Cubic LiMgPdCd from first principles

LiMgPdCd was derived from LiMgPdHg (F-43m; itself made from LiMg2Pt by substitution) by replacing Hg by Cd.

GPAW relaxed the cell in PBE, with GPAW's PBE PAW data sets, plane waves to 550 eV, Gaussian smearing of 0.1 eV. A copy was also relaxed with the machine-learned potential PET-OMat-S and r2SCAN (GPAW).

Computing times, on virtual CPUs of a shared server
Method | k-points | One run
PBE (GPAW) | 10×10×10 | 27 s on 2 CPUs
r2SCAN (GPAW) | 10×10×10 | 96 s on 2 CPUs
PET-OMat-S | n/a | under 1 s on 1 CPU
One run is the wall time to compute the 4-atom cell from scratch, at fixed geometry with those k-points, plus any analysis of its bands, orbitals and charges, which differs between methods.

The density of states is a broadened average over interpolated bands, and can be 20% or more from the value at the Fermi level itself. The Fermi velocity is from interpolated bands, which at times puts it 10 to 20% too low.

The crystal is cubic (F-43m). Its primitive cell in extended XYZ format, in Å:
4
Lattice="0 3.2531 3.2531 3.2531 0 3.2531 3.2531 3.2531 0" pbc="T T T"
Li 0 0 0
Mg 4.88 4.88 4.88
Pd 3.253 3.253 3.253
Cd 1.627 1.627 1.627

At 0 K, PBE finds no imaginary vibration at the zone centre.

Property | PBE | PET-OMat-S | r2SCAN
Formation energy (eV/atom) | −0.461 | −0.464 | −0.458
Volume per atom (Å³) | 17.21 | 17.33 | 16.83
Bulk modulus (GPa) | n/a | 65 | n/a
Density of states at E_F (states/eV per atom) | 0.37 | n/a | 0.34
Shear modulus (GPa) | n/a | 21 | n/a
Highest phonon at Γ (cm⁻¹) | 338 | 331 | n/a
Mean Fermi velocity (10⁵ m/s) | 9.3 | n/a | 10.0

It has no band gap in PBE.